Relaxed structures from a DFT study of interstitial Cl in AlF3 (R-3c)

They can include metastable forms and reference structures, such as a clean host or a free molecule. Learned potentials proposed many of the starting structures, and made any amorphous part.

A periodic cell (Al16ClF48, charge -1), relaxed in r2SCAN:
65
Lattice="-4.884 -8.4593 0 -9.768 0 0 -4.884 -2.8198 -8.323" pbc="T T T"
Al -9.79 -11.239 -8.321
Al -12.257 -7.058 -8.316
F -11.84 -5.597 -7.372
F -14.232 -9.865 -7.275
F -9.35 -9.815 -7.317
F -16.106 -8.15 -7.297
F -8.767 -7.383 -7.301
F -6.881 -5.651 -7.348
F -13.557 -3.766 -7.34
F -8.68 -3.849 -7.341
F -11.135 -3.152 -7.251
F -11.217 -8.06 -7.239
F -13.671 -7.344 -7.213
F -6.235 -3.193 -7.181
Al -7.309 -4.269 -6.253
Al -12.191 -4.215 -6.272
Al -14.67 -8.473 -6.238
Al -9.792 -8.437 -6.243
F -8.464 -5.397 -5.472
F -8.346 -8.82 -5.254
F -13.279 -5.245 -5.325
F -10.821 -4.726 -5.306
F -5.863 -4.682 -5.271
F -10.798 -9.555 -5.245
F -15.672 -9.54 -5.185
F -13.235 -8.826 -5.194
F -15.101 -7.08 -5.213
F -10.221 -7.092 -5.173
F -12.57 -2.833 -5.157
F -7.742 -2.842 -5.211
Al -14.587 -5.686 -4.173
Al -9.7 -5.633 -4.155
Al -7.326 -1.417 -4.165
Al -7.367 -9.825 -4.145
F -13.279 -6.666 -3.42
F -9.834 -4 -3.345
F -6.982 -8.399 -3.168
F -8.878 -6.924 -3.156
F -11.733 -8.493 -3.107
Cl -7.45 -4.771 -3.111
F -4.469 -4.233 -3.145
F -6.27 -2.383 -3.112
F -8.751 -1.738 -3.091
F -3.932 -1.736 -3.145
F -11.064 -5.983 -3.027
F -5.682 -6.485 -2.853
F -11.322 -2.273 -2.95
Al -12.159 -7.045 -2.122
Al -7.337 -6.946 -2.115
Al -9.836 -2.778 -2.078
Al -4.896 -2.828 -2.078
F -13.34 -8.026 -1.166
F -8.397 -8.13 -1.109
F -12.657 -5.638 -1.084
F -10.801 -3.914 -1.053
F -3.459 -3.17 -1.063
F -10.842 -7.417 -0.976
F -5.889 -3.887 -0.99
F -8.43 -3.2 -1.024
F -10.172 -1.412 -0.972
F -5.312 -1.434 -1.006
F -6.089 -7.466 -0.854
F -7.835 -5.784 -0.757
Al -9.738 -8.456 -0.017
Al -12.224 -4.249 -0.022

A periodic cell (Al16ClF48, charge +1), relaxed in r2SCAN:
65
Lattice="-4.884 -8.4593 0 -9.768 0 0 -4.884 -2.8198 -8.323" pbc="T T T"
Al -9.754 -11.25 -8.307
Al -12.209 -7.059 -8.293
Al -9.799 -2.821 -8.299
F -6.881 -5.605 -7.354
F -14.227 -9.852 -7.301
F -9.279 -9.864 -7.31
F -16.06 -8.08 -7.296
F -11.168 -8.132 -7.325
F -8.743 -7.383 -7.286
F -11.756 -5.611 -7.328
F -13.638 -3.888 -7.296
F -8.784 -3.869 -7.263
F -11.223 -3.094 -7.267
F -6.303 -3.118 -7.251
F -13.625 -7.35 -7.23
Al -9.754 -8.488 -6.287
Al -12.191 -4.203 -6.279
Al -7.336 -4.234 -6.291
Al -14.653 -8.451 -6.248
F -8.45 -5.42 -5.395
F -10.777 -9.562 -5.271
F -13.15 -5.328 -5.27
F -5.887 -4.638 -5.253
F -15.676 -9.518 -5.228
F -13.233 -8.806 -5.207
F -8.352 -8.783 -5.199
F -10.309 -7.133 -5.245
F -10.777 -4.584 -5.225
F -12.635 -2.828 -5.187
F -7.739 -2.842 -5.183
F -15.071 -7.051 -5.149
Al -9.831 -5.774 -4.282
Al -12.184 -9.821 -4.19
Al -7.327 -9.848 -4.184
Al -14.524 -5.609 -4.243
F -9.342 -4.077 -3.285
F -11.772 -8.383 -3.182
F -6.876 -8.398 -3.152
F -4.47 -4.167 -3.198
F -8.839 -6.847 -3.135
F -13.608 -6.652 -3.135
F -11.162 -5.92 -3.111
Cl -7.534 -4.599 -3.128
F -11.167 -2.421 -3.132
F -6.22 -2.308 -3.128
F -8.706 -1.72 -3.073
F -3.822 -1.7 -3.084
F -6.187 -5.9 -2.978
Al -12.192 -7.035 -2.079
Al -4.857 -2.774 -2.071
Al -7.414 -7.17 -1.982
Al -9.804 -2.698 -2.027
F -13.226 -8.124 -1.077
F -10.76 -7.392 -1.059
F -10.78 -3.883 -1.108
F -5.916 -3.89 -1.074
F -3.454 -3.169 -1.054
F -8.357 -8.268 -1.029
F -5.912 -7.399 -1.037
F -12.622 -5.641 -1.04
F -8.396 -3.186 -1.011
F -10.242 -1.361 -1.001
F -5.34 -1.427 -0.986
F -7.795 -5.795 -0.87
Al -12.203 -4.225 -0.017

A periodic cell (Al16ClF48, charge +3), relaxed in r2SCAN:
65
Lattice="-4.884 -8.4593 0 -9.768 0 0 -4.884 -2.8198 -8.323" pbc="T T T"
Al -9.758 -5.631 -8.243
F -14.092 -9.849 -7.367
F -16.111 -8.246 -7.376
F -13.703 -7.257 -7.378
F -8.977 -7.118 -7.357
F -9.411 -9.822 -7.338
F -11.446 -5.583 -7.34
F -8.893 -4.22 -7.327
F -13.571 -3.869 -7.306
F -6.339 -3.265 -7.325
F -11.311 -8.121 -7.241
F -6.84 -5.762 -7.2
F -11.153 -3.046 -7.202
Al -14.622 -8.433 -6.395
Al -9.833 -8.479 -6.252
Al -7.266 -4.301 -6.207
Al -12.201 -4.163 -6.21
F -8.234 -8.746 -5.411
F -15.475 -9.591 -5.322
F -13.185 -8.633 -5.349
F -15.182 -7.108 -5.343
F -13.229 -5.308 -5.257
F -7.758 -2.802 -5.291
F -10.781 -9.601 -5.205
F -10.203 -7.081 -5.205
F -8.332 -5.314 -5.186
F -10.788 -4.556 -5.195
F -12.654 -2.742 -5.155
F -5.853 -4.554 -5.146
Al -16.897 -9.729 -4.369
Al -12.339 -9.749 -4.345
Al -14.691 -5.828 -4.265
Al -9.787 -5.659 -4.139
F -4.251 -1.126 -3.272
F -6.901 -8.456 -3.214
F -13.669 -6.858 -3.238
F -6.353 -6.061 -3.197
F -11.262 -5.992 -3.169
F -9.364 -4.219 -3.158
Cl -4.625 -2.776 -3.181
F -11.28 -2.401 -3.154
F -8.733 -1.774 -3.233
F -11.789 -8.546 -3.149
F -8.805 -6.761 -3.124
F -6.256 -2.669 -3.103
F -4.511 -4.547 -2.991
Al -12.259 -7.063 -2.138
Al -7.353 -7.099 -2.117
Al -9.751 -2.8 -2.147
F -8.366 -8.211 -1.066
F -13.228 -8.099 -1.06
F -5.943 -7.434 -1.067
F -10.812 -7.329 -1.096
F -7.8 -5.692 -1.095
F -12.685 -5.589 -1.092
F -10.713 -3.901 -1.106
F -8.245 -3.147 -1.127
F -10.142 -1.428 -1.085
F -5.825 -3.953 -0.885
F -3.379 -3.048 -0.857
F -5.412 -1.42 -0.875
Al -9.831 -8.327 -0.062
Al -12.065 -4.264 -0.072
Al -7.403 -4.326 -0.093
Al -14.661 -8.471 -0.038

A periodic cell (Al16ClF48, charge +5), relaxed in r2SCAN:
65
Lattice="-4.884 -8.4593 0 -9.768 0 0 -4.884 -2.8198 -8.323" pbc="T T T"
Al -9.775 -5.63 -8.183
F -14.072 -9.847 -7.399
F -16.131 -8.256 -7.393
F -13.709 -7.237 -7.413
F -9.418 -9.814 -7.344
F -8.969 -7.114 -7.344
F -11.451 -5.583 -7.314
F -8.896 -4.208 -7.306
F -13.562 -3.862 -7.314
F -6.333 -3.259 -7.311
F -11.314 -8.125 -7.235
F -6.846 -5.745 -7.215
F -11.155 -3.035 -7.17
Al -14.618 -8.424 -6.446
Al -9.843 -8.481 -6.248
Al -7.279 -4.288 -6.202
Al -12.201 -4.164 -6.212
F -15.429 -9.608 -5.36
F -8.263 -8.781 -5.366
F -13.19 -8.576 -5.381
F -15.211 -7.121 -5.37
F -13.247 -5.296 -5.263
F -7.743 -2.794 -5.27
F -10.788 -9.594 -5.18
F -10.205 -7.079 -5.2
F -8.333 -5.307 -5.179
F -10.808 -4.558 -5.173
F -5.864 -4.559 -5.134
F -12.683 -2.745 -5.135
Al -16.832 -9.73 -4.413
Al -12.388 -9.708 -4.39
Al -14.7 -5.854 -4.311
Al -9.785 -5.657 -4.155
F -13.656 -6.831 -3.257
F -8.741 -1.786 -3.255
F -6.932 -8.463 -3.233
F -6.309 -6.074 -3.17
F -11.25 -6.01 -3.169
F -9.378 -4.224 -3.158
F -11.284 -2.383 -3.151
F -4.393 -1.138 -3.182
F -11.828 -8.569 -3.136
F -8.794 -6.744 -3.134
F -6.045 -2.782 -3.14
Cl -4.474 -2.774 -3.071
F -4.469 -4.499 -3.011
Al -12.262 -7.064 -2.139
Al -7.361 -7.108 -2.123
Al -9.743 -2.801 -2.144
F -8.223 -3.153 -1.16
F -8.396 -8.234 -1.108
F -13.262 -8.077 -1.068
F -5.968 -7.47 -1.061
F -10.842 -7.346 -1.085
F -7.783 -5.705 -1.101
F -12.701 -5.571 -1.124
F -10.728 -3.881 -1.114
F -10.118 -1.425 -1.083
F -5.804 -3.952 -0.871
F -3.388 -3.009 -0.854
F -5.434 -1.433 -0.849
Al -12.073 -4.264 -0.071
Al -7.393 -4.331 -0.098
Al -9.846 -8.335 -0.046
Al -0.016 -0.015 -0.01

A periodic cell (Al16ClF48, atomic moments summing to 0.9 μB), relaxed in r2SCAN:
65
Lattice="-4.884 -8.4593 0 -9.768 0 0 -4.884 -2.8198 -8.323" pbc="T T T"
Al -14.654 -11.273 -8.318
Al -9.76 -11.265 -8.312
Al -12.217 -7.052 -8.319
F -14.219 -9.86 -7.3
F -9.312 -9.853 -7.304
F -16.088 -8.127 -7.294
F -11.182 -8.094 -7.291
F -13.64 -7.382 -7.267
F -8.753 -7.374 -7.283
F -11.801 -5.617 -7.323
F -6.9 -5.631 -7.324
F -13.634 -3.875 -7.293
F -8.746 -3.862 -7.294
F -6.29 -3.157 -7.26
F -11.205 -3.12 -7.281
Al -14.655 -8.467 -6.26
Al -9.762 -8.457 -6.267
Al -12.204 -4.215 -6.273
Al -7.326 -4.237 -6.268
F -8.435 -5.357 -5.361
F -10.788 -9.524 -5.273
F -10.792 -4.612 -5.274
F -5.859 -4.649 -5.284
F -7.727 -2.777 -5.262
F -15.665 -9.539 -5.223
F -13.237 -8.792 -5.205
F -8.341 -8.798 -5.219
F -15.063 -7.064 -5.227
F -10.227 -7.091 -5.201
F -13.19 -5.302 -5.238
F -12.626 -2.829 -5.194
Al -7.33 -9.855 -4.181
Al -12.194 -9.823 -4.191
Al -14.582 -5.665 -4.208
Al -9.802 -5.676 -4.21
F -11.8 -8.404 -3.165
F -13.554 -6.687 -3.176
F -9.665 -4.154 -3.209
F -4.513 -4.211 -3.156
F -6.923 -8.457 -3.14
F -8.771 -6.73 -3.134
F -6.096 -6.22 -3.061
F -11.188 -5.991 -3.122
Cl -7.401 -4.359 -3.131
F -11.228 -2.391 -3.084
F -6.15 -2.19 -3.128
F -8.72 -1.782 -3.109
F -3.825 -1.732 -3.101
Al -7.343 -7.097 -2.054
Al -12.196 -7.044 -2.082
Al -9.825 -2.771 -2.056
Al -4.852 -2.783 -2.071
F -8.357 -8.174 -1.066
F -13.229 -8.116 -1.065
F -3.438 -3.17 -1.057
F -10.775 -7.391 -1.045
F -5.924 -7.421 -0.991
F -12.639 -5.644 -1.043
F -10.797 -3.889 -1.04
F -5.865 -3.849 -0.999
F -8.422 -3.166 -0.981
F -10.205 -1.385 -1.023
F -5.296 -1.419 -0.984
F -7.746 -5.752 -0.904
Al -2.446 -4.235 -0.004

A periodic cell (Al16ClF48, charge +2, atomic moments summing to 0.9 μB), relaxed in r2SCAN:
65
Lattice="-4.884 -8.4593 0 -9.768 0 0 -4.884 -2.8198 -8.323" pbc="T T T"
Al -9.739 -11.246 -8.291
Al -12.206 -7.053 -8.267
Al -9.817 -2.827 -8.303
F -14.227 -9.859 -7.309
F -9.258 -9.874 -7.29
F -11.174 -8.15 -7.32
F -16.071 -8.097 -7.294
F -8.75 -7.384 -7.277
F -11.737 -5.607 -7.331
F -6.88 -5.613 -7.342
F -13.654 -3.912 -7.294
F -8.799 -3.884 -7.265
F -11.245 -3.08 -7.288
F -6.315 -3.098 -7.258
F -13.634 -7.355 -7.247
Al -14.665 -8.459 -6.256
Al -9.751 -8.505 -6.281
Al -12.195 -4.188 -6.295
Al -7.332 -4.227 -6.319
F -8.417 -5.39 -5.33
F -13.112 -5.339 -5.277
F -10.778 -9.583 -5.25
F -15.677 -9.521 -5.217
F -13.236 -8.795 -5.218
F -8.355 -8.775 -5.18
F -10.302 -7.15 -5.235
F -15.075 -7.044 -5.159
F -5.889 -4.623 -5.237
F -10.764 -4.544 -5.239
F -7.754 -2.858 -5.17
F -12.646 -2.83 -5.193
Al -9.877 -5.76 -4.332
Al -14.489 -5.615 -4.277
Al -7.332 -9.859 -4.186
Al -12.212 -9.81 -4.206
F -9.28 -4.117 -3.263
F -11.773 -8.422 -3.165
F -4.474 -4.191 -3.193
F -6.896 -8.403 -3.132
F -13.629 -6.663 -3.13
F -8.704 -6.614 -3.128
F -11.155 -5.939 -3.129
Cl -7.493 -4.52 -3.133
F -11.169 -2.447 -3.132
F -6.295 -2.44 -3.132
F -8.726 -1.74 -3.08
F -3.852 -1.715 -3.096
F -6.255 -5.864 -3.004
Al -12.198 -7.047 -2.077
Al -4.835 -2.79 -2.058
Al -9.829 -2.666 -1.989
Al -7.376 -7.207 -1.93
F -13.219 -8.134 -1.066
F -10.748 -7.392 -1.082
F -10.771 -3.883 -1.098
F -5.928 -3.918 -1.099
F -8.368 -8.271 -1.03
F -5.878 -7.364 -1.026
F -12.618 -5.644 -1.048
F -8.386 -3.183 -1.03
F -3.444 -3.171 -1.045
F -5.355 -1.437 -1.01
F -10.273 -1.332 -0.993
F -7.781 -5.758 -0.929
Al -12.204 -4.238 -0.007

A periodic cell (Al16ClF48, charge +4, atomic moments summing to 0.9 μB), relaxed in r2SCAN:
65
Lattice="-4.884 -8.4593 0 -9.768 0 0 -4.884 -2.8198 -8.323" pbc="T T T"
Al -9.776 -5.63 -8.191
F -14.084 -9.848 -7.394
F -16.13 -8.251 -7.39
F -13.709 -7.242 -7.408
F -9.414 -9.824 -7.33
F -8.971 -7.115 -7.347
F -11.449 -5.585 -7.322
F -8.9 -4.214 -7.309
F -13.571 -3.866 -7.304
F -6.345 -3.259 -7.315
F -11.315 -8.125 -7.238
F -6.849 -5.749 -7.213
F -11.162 -3.04 -7.192
Al -14.621 -8.424 -6.443
Al -9.846 -8.484 -6.246
Al -7.272 -4.293 -6.199
Al -12.202 -4.164 -6.212
F -15.437 -9.601 -5.356
F -8.26 -8.774 -5.361
F -13.193 -8.589 -5.381
F -15.205 -7.118 -5.369
F -7.743 -2.797 -5.264
F -10.79 -9.603 -5.182
F -10.204 -7.079 -5.205
F -13.241 -5.297 -5.25
F -8.327 -5.309 -5.179
F -10.799 -4.554 -5.187
F -5.851 -4.55 -5.136
F -12.671 -2.739 -5.141
Al -16.835 -9.727 -4.397
Al -12.383 -9.708 -4.378
Al -14.702 -5.853 -4.3
Al -9.785 -5.655 -4.146
F -6.92 -8.465 -3.223
F -13.668 -6.837 -3.248
F -6.328 -6.066 -3.186
F -11.26 -6.001 -3.172
F -9.372 -4.221 -3.156
F -11.282 -2.394 -3.158
F -8.733 -1.775 -3.242
F -4.364 -1.143 -3.206
F -11.812 -8.558 -3.146
F -8.8 -6.757 -3.132
F -6.063 -2.76 -3.096
Cl -4.484 -2.787 -3.127
F -4.489 -4.51 -2.996
Al -12.262 -7.061 -2.141
Al -7.359 -7.103 -2.123
Al -9.74 -2.801 -2.142
F -8.386 -8.23 -1.092
F -13.252 -8.082 -1.067
F -5.961 -7.449 -1.062
F -10.832 -7.343 -1.094
F -7.794 -5.699 -1.104
F -12.7 -5.572 -1.115
F -10.726 -3.885 -1.111
F -8.221 -3.15 -1.149
F -10.128 -1.426 -1.084
F -5.804 -3.955 -0.872
F -3.399 -3.02 -0.861
F -5.424 -1.436 -0.861
Al -9.845 -8.336 -0.057
Al -12.074 -4.26 -0.076
Al -7.394 -4.334 -0.103
Al -0.018 -0.015 -0.022

A periodic cell (Al16ClF48, charge +2, atomic moments summing to 0.9 μB), relaxed in r2SCAN:
65
Lattice="-4.884 -8.4593 0 -9.768 0 0 -4.884 -2.8198 -8.323" pbc="T T T"
Al -9.763 -5.637 -8.308
F -14.092 -9.873 -7.353
F -16.058 -8.236 -7.353
F -8.998 -7.113 -7.368
F -11.453 -5.579 -7.365
F -8.895 -4.24 -7.355
F -9.418 -9.825 -7.332
F -11.309 -8.117 -7.251
F -13.675 -7.298 -7.334
F -13.576 -3.887 -7.324
F -6.34 -3.268 -7.325
F -6.838 -5.767 -7.176
F -11.143 -3.064 -7.249
Al -14.582 -8.479 -6.32
Al -9.853 -8.479 -6.234
Al -7.274 -4.296 -6.195
Al -12.196 -4.14 -6.224
F -8.222 -8.667 -5.466
F -7.83 -2.815 -5.368
F -15.53 -9.58 -5.292
F -13.157 -8.739 -5.288
F -15.128 -7.106 -5.316
F -12.618 -2.691 -5.27
F -10.766 -9.597 -5.195
F -10.224 -7.062 -5.203
F -13.216 -5.278 -5.248
F -8.339 -5.322 -5.183
F -10.786 -4.55 -5.21
F -5.85 -4.565 -5.158
Al -16.985 -9.704 -4.329
Al -12.28 -9.88 -4.225
Al -14.679 -5.801 -4.246
Al -9.793 -5.649 -4.14
F -3.977 -1.158 -3.366
F -6.802 -8.392 -3.234
F -13.669 -6.864 -3.226
F -11.262 -5.97 -3.153
F -6.359 -6.019 -3.194
F -9.384 -4.206 -3.159
Cl -4.478 -2.861 -3.199
F -6.633 -2.65 -3.185
F -8.878 -1.701 -3.244
F -11.787 -8.523 -3.126
F -8.8 -6.749 -3.126
F -11.324 -2.407 -3.146
F -4.467 -4.603 -2.937
Al -9.79 -2.775 -2.157
Al -12.252 -7.077 -2.139
Al -7.335 -7.083 -2.13
F -8.338 -8.201 -1.076
F -5.933 -7.401 -1.055
F -10.793 -7.321 -1.096
F -7.812 -5.689 -1.095
F -12.666 -5.615 -1.052
F -10.722 -3.897 -1.096
F -8.31 -3.14 -1.09
F -10.187 -1.416 -1.069
F -13.23 -8.101 -1.048
F -5.854 -3.956 -0.91
F -5.386 -1.406 -0.916
F -3.349 -3.07 -0.838
Al -9.808 -8.334 -0.079
Al -7.417 -4.314 -0.097
Al -4.9 -8.467 -0.032
Al -12.052 -4.281 -0.036

A periodic cell (Al16ClF48, charge -1), relaxed in r2SCAN:
65
Lattice="-4.884 -8.4593 0 -9.768 0 0 -4.884 -2.8198 -8.323" pbc="T T T"
Al -9.789 -2.829 -8.304
F -6.941 -5.556 -7.563
F -6.275 -3.29 -7.498
F -14.428 -9.774 -7.397
F -8.88 -7.499 -7.418
F -9.405 -9.956 -7.313
F -11.28 -8.196 -7.295
F -13.699 -7.372 -7.317
F -11.798 -5.688 -7.312
F -13.621 -3.954 -7.345
F -11.243 -3.184 -7.288
F -16.172 -8.046 -7.231
F -8.832 -3.853 -7.174
Al -9.832 -8.533 -6.272
Al -12.227 -4.285 -6.259
Al -14.71 -8.429 -6.247
Al -7.292 -3.964 -6.207
F -7.636 -2.108 -6.109
F -5.7 -4.555 -5.449
F -8.357 -8.844 -5.273
Cl -8.107 -5.899 -5.31
F -15.71 -9.552 -5.23
F -10.413 -7.194 -5.176
F -15.141 -7.037 -5.201
F -13.19 -5.369 -5.195
F -10.79 -4.645 -5.224
F -12.669 -2.871 -5.223
F -10.678 -9.607 -5.11
F -13.34 -8.678 -5.148
F -7.543 -3.469 -4.454
Al -7.4 -1.558 -4.327
Al -4.942 -5.622 -4.211
Al -2.486 -1.44 -4.196
Al -9.905 -5.793 -4.118
F -8.857 -1.831 -3.259
F -11.938 -8.464 -3.235
F -6.967 -8.471 -3.161
F -4.602 -4.172 -3.227
F -11.256 -2.53 -3.167
F -13.746 -6.66 -3.084
F -11.342 -5.991 -3.131
F -6.372 -5.973 -3.121
F -9.46 -4.367 -3.124
F -3.891 -1.747 -3.13
F -8.941 -6.845 -2.952
F -6.341 -2.251 -2.946
Al -9.796 -2.898 -2.157
Al -12.276 -7.125 -2.133
Al -7.367 -7.086 -2.083
Al -4.933 -2.813 -2.093
F -3.483 -3.292 -1.186
F -10.151 -1.456 -1.166
F -13.219 -8.196 -1.078
F -10.811 -7.529 -1.139
F -5.877 -7.426 -1.123
F -10.792 -3.966 -1.101
F -5.929 -3.934 -1.062
F -8.355 -3.221 -1.111
F -8.3 -8.159 -0.956
F -12.605 -5.74 -1.015
F -7.779 -5.684 -1.041
F -5.218 -1.486 -0.925
Al -9.752 -0.07 -0.087
Al -7.361 -4.268 -0.024
Al -2.482 -4.236 -0.045

A periodic cell (Al16ClF48, charge -1), relaxed in r2SCAN:
65
Lattice="-4.884 -8.4593 0 -9.768 0 0 -4.884 -2.8198 -8.323" pbc="T T T"
Al -12.261 -7.066 -8.277
Al -7.335 -7.017 -8.302
Al -9.865 -2.841 -8.277
F -13.758 -7.564 -7.452
F -10.839 -4.306 -7.528
F -9.47 -9.858 -7.307
F -11.224 -8.175 -7.295
F -8.78 -7.396 -7.29
F -6.906 -5.603 -7.275
F -13.696 -3.98 -7.301
F -8.624 -3.819 -7.343
F -6.28 -3.147 -7.255
Cl -16.682 -10.514 -7.231
F -14.126 -9.911 -7.187
F -16.091 -7.961 -7.181
F -12.152 -5.964 -6.925
Al -12.184 -4.234 -6.279
Al -14.65 -8.48 -6.223
Al -9.791 -8.461 -6.241
Al -7.314 -4.194 -6.236
F -10.766 -9.522 -5.164
F -13.183 -8.755 -5.196
F -8.345 -8.827 -5.208
F -14.977 -6.997 -5.233
F -10.181 -7.035 -5.214
F -8.355 -5.263 -5.212
F -5.921 -4.547 -5.157
F -7.76 -2.795 -5.187
F -13.238 -5.181 -5.054
F -10.778 -4.505 -5.135
F -15.591 -9.423 -5.007
F -12.687 -2.924 -5.004
Al -12.219 -9.854 -4.151
Al -9.781 -5.613 -4.163
Al -4.887 -5.621 -4.132
Al -2.454 -1.442 -4.141
F -6.339 -6.057 -3.172
F -11.242 -5.937 -3.169
F -6.995 -8.499 -3.064
F -11.801 -8.44 -3.142
F -13.653 -6.691 -3.088
F -8.778 -6.695 -3.139
F -9.326 -4.23 -3.082
F -11.191 -2.488 -3.082
F -6.356 -2.493 -3.114
F -3.884 -1.804 -3.145
F -8.765 -1.741 -3.107
F -4.583 -4.269 -2.972
Al -7.36 -7.058 -2.07
Al -12.194 -7.029 -2.09
Al -9.767 -2.816 -2.059
Al -4.913 -2.777 -2.053
F -5.218 -1.214 -1.309
F -10.661 -7.312 -1.23
F -13.279 -8.142 -1.142
F -5.904 -7.402 -1.062
F -7.67 -5.559 -1.137
F -8.346 -8.021 -0.973
F -12.606 -5.628 -1.018
F -10.788 -3.881 -1.026
F -8.351 -3.117 -0.994
F -3.472 -3.132 -1.012
F -10.231 -1.411 -1.042
F -5.931 -3.692 -0.874
Al -9.77 -0.012 -0.013

A periodic cell (Al38ClF114, charge -1), relaxed in r2SCAN:
153
Lattice="0 0 -12.4844 7.326 9.8692 4.1615 12.21 -1.4099 -4.1615" pbc="T T T"
F 12.586 0.053 -15.633
Al 12.182 1.43 -14.555
F 6.296 0.314 -13.494
F 11.234 0.33 -13.467
F 8.734 1.055 -13.518
F 13.632 1.084 -13.536
F 11.785 2.836 -13.52
Al 4.867 -0.005 -12.45
Al 9.77 -0.005 -12.48
Al 12.217 4.243 -12.488
F 8.333 -0.391 -11.481
F 5.297 1.43 -11.452
F 13.233 3.157 -11.477
F 10.779 3.897 -11.451
F 15.689 3.86 -11.495
F 18.094 8.144 -11.462
F 10.777 -1.08 -11.436
F 3.438 -0.315 -11.417
F 10.148 1.411 -11.447
F 8.331 3.185 -11.416
F 5.887 3.909 -11.442
F 12.625 5.644 -11.434
F 15.663 7.396 -11.44
Al 4.865 2.835 -10.418
Al 9.777 2.833 -10.398
Al 14.672 2.791 -10.446
Al 12.222 7.057 -10.39
Al 17.114 7.069 -10.424
F 13.671 1.678 -9.468
F 14.356 4.253 -9.508
F 1.955 0.031 -9.373
F 11.802 -0.011 -9.377
F 6.952 0.091 -9.443
F 3.854 1.745 -9.4
F 6.292 2.511 -9.357
F 11.214 2.455 -9.42
F 4.465 4.244 -9.383
F 6.324 5.989 -9.365
F 16.14 6.019 -9.359
F 8.754 6.7 -9.37
F 13.687 6.73 -9.397
F 16.697 8.471 -9.383
F 8.76 1.801 -9.341
F 9.394 4.243 -9.338
F 11.213 6.006 -9.339
F 11.793 8.458 -9.336
Al 14.706 5.623 -8.387
Al 2.43 1.415 -8.339
Al 7.315 1.427 -8.333
Al 12.236 1.419 -8.347
Al 4.896 5.646 -8.338
Al 9.778 5.664 -8.303
F 13.305 5.038 -7.565
F 12.764 2.792 -7.463
F 10.731 1.004 -7.375
F 8.302 0.32 -7.307
F 13.216 0.306 -7.296
F 3.428 0.357 -7.286
F 5.878 1.049 -7.313
F 1.009 1.083 -7.285
F 2.902 2.824 -7.342
F 7.732 2.813 -7.269
F 5.909 4.579 -7.285
F 15.732 4.566 -7.339
F 8.342 5.287 -7.27
F 5.314 7.06 -7.293
F 10.104 7.12 -7.311
F 8.309 8.859 -7.273
F 10.797 4.679 -7.211
F 14.995 6.996 -7.231
F 13.21 8.819 -7.231
Al 4.87 -0.03 -6.266
Al 9.729 0 -6.262
Al 0.011 0.002 -6.243
Al 7.329 4.222 -6.229
Al 12.276 4.638 -6.17
Al 9.738 8.489 -6.226
Al 14.662 8.458 -6.211
F 12.338 6.469 -6.148
Cl 11.454 2.657 -5.295
F 16.175 8.148 -5.254
F 6.313 -0.347 -5.216
F 11.158 -0.345 -5.22
F 4.473 1.394 -5.215
F 14.247 1.463 -5.222
F 6.317 3.144 -5.195
F 3.893 3.86 -5.231
F 8.743 3.856 -5.174
F 13.786 4.093 -5.249
F 6.902 5.633 -5.193
F 16.688 5.644 -5.217
F 8.731 7.388 -5.22
F 18.566 7.37 -5.196
F 6.332 8.128 -5.218
F 9.158 1.309 -5.135
F 11.097 8.191 -5.108
F 13.828 7.601 -4.916
F 11.573 5.219 -4.587
Al 12.184 6.977 -4.27
Al 12.193 -1.376 -4.177
Al 4.879 2.8 -4.167
Al 14.638 2.882 -4.186
Al 7.33 7.054 -4.162
Al 17.11 7.055 -4.177
Al 9.653 2.741 -4.072
F 2.86 0.004 -3.1
F 7.719 -0.01 -3.105
F 5.837 1.715 -3.087
F 3.441 2.483 -3.136
F 8.199 2.477 -3.098
F 13.23 2.511 -3.097
F 5.321 4.21 -3.124
F 15.094 4.244 -3.105
F 8.328 5.991 -3.112
F 13.258 6.032 -3.109
F 5.912 6.717 -3.12
F 15.696 6.711 -3.123
F 10.742 6.766 -3.057
F 12.544 8.432 -3.103
F 17.512 8.444 -3.118
F 7.758 8.47 -3.134
F 10.058 4.14 -3.012
F 10.615 1.67 -2.94
Al 2.432 1.436 -2.084
Al 4.898 5.635 -2.093
Al 9.768 5.649 -2.075
Al 14.658 5.665 -2.088
Al 7.275 1.382 -2.044
F 16.07 8.752 -1.061
F 1.418 0.382 -1.03
F 3.857 1.067 -1.027
F 6.883 2.802 -0.998
F 3.898 4.579 -1.043
F 8.743 4.596 -1.002
F 13.647 4.587 -1.042
F 6.322 5.298 -1.047
F 11.201 5.303 -1.037
F 16.096 5.317 -1.043
F 9.332 7.045 -0.999
F 14.229 7.044 -1.019
F 11.194 8.812 -1.01
F 8.772 9.528 -1.044
Al 7.321 4.236 0.011
Al 9.771 8.465 0.013
Al 14.645 8.461 -0.006
F 3.445 3.191 1.019
F 7.738 5.651 1.048
F 5.906 7.391 1.035
F 13.209 8.127 1.036
F 10.779 7.399 1.067
F 8.338 8.138 1.056
Al 7.329 7.062 2.08
F 6.913 8.469 3.125
